Crystal record: Ca2RhZnO6 (C2/m)

This crystal was built from Ca2IrZnO6 (C2/m) by replacing Ir by Rh.

Method
r2SCAN: meta-GGA DFT (VASP), gave the structure
HSE06: hybrid DFT (VASP), at the r2SCAN geometry
PBEsol: plane-wave DFT (VASP), relaxed for itself

Computing times, on virtual CPUs of a shared AMD EPYC server
Method | k-points | One run
r2SCAN (VASP) | 7×7×7 | not given
r2SCAN (GPAW) | 7×7×7 | 19 min on 8 CPUs
PBEsol (VASP) | 7×7×7 | not given
v2-sregTM (VASP) | 7×7×7 | not given
HSE06 (VASP) | 4×4×4 | not given
PBEsol+DMFT (w2dynamics) | 8×8×8 | not given
One run is the wall time to compute the 10-atom cell from scratch, at fixed geometry with those k-points, plus any analysis of its bands, orbitals and charges, which differs between methods. DMFT's k-points and times are for primitive cells, which can have fewer atoms, and one run covers its bands and all the iterations of its loop.

The density of states is a broadened average over interpolated bands, and can be 20% or more from the value at the Fermi level itself. The spins were started parallel, and another order may lie lower.

Structure
The crystal is monoclinic (C2/m). Its primitive cell in extended XYZ format, in Å:
10
Lattice="4.7059 -2.7217 -0.0336 4.7059 2.7217 -0.0336 -3.1346 0 4.5397" pbc="T T T"
O 1.945 0 0.724
O 4.332 0 3.748
O 4.237 -1.338 1.391
O 2.04 1.338 3.081
O 2.04 -1.338 3.081
O 4.237 1.338 1.391
Ca 0.048 0 3.312
Ca 6.229 0 1.161
Zn 0 0 0
Rh 3.139 0 2.236

Properties
Property | r2SCAN | HSE06 | PBEsol
Band gap (eV) | 0.17 | 0.83 | 0.00
Formation energy (eV/atom) | −1.919 | n/a | −1.782
Spin moment per atom (μB) | 0.30 | 0.30 | 0.26
Volume per atom (Å³) | 11.57 | n/a | 11.42
Density of states at E_F (states/eV per atom) | n/a | n/a | 0.41

The r2SCAN gap is so narrow that the bands may be crossed or inverted. Local-orbital LDA in the program SIESTA disagrees on the density of states at E_F, giving 0.70 states/eV per atom. v2-sregTM in the program VASP disagrees on the density of states at E_F, giving 0.17 states/eV per atom. Dynamical mean-field theory (PBEsol+DMFT in w2dynamics; U = 4.5 eV and J = 0.67 eV on Rh d; a static U of 8 eV on O p) describes the paramagnet at 600 K. Such results depend on U and J, and some true Mott insulators stay metals. The paramagnet is a bad metal, in which d electrons of Rh scatter too strongly to form quasiparticles, so it has no mass enhancement. It has unscreened d moments of up to 1.7 μB.

Stability
At 0 K, the machine-learned potential PET-OMat-S finds it unstable, with imaginary vibration in a supercell of 80 atoms (down to 114i cm⁻¹).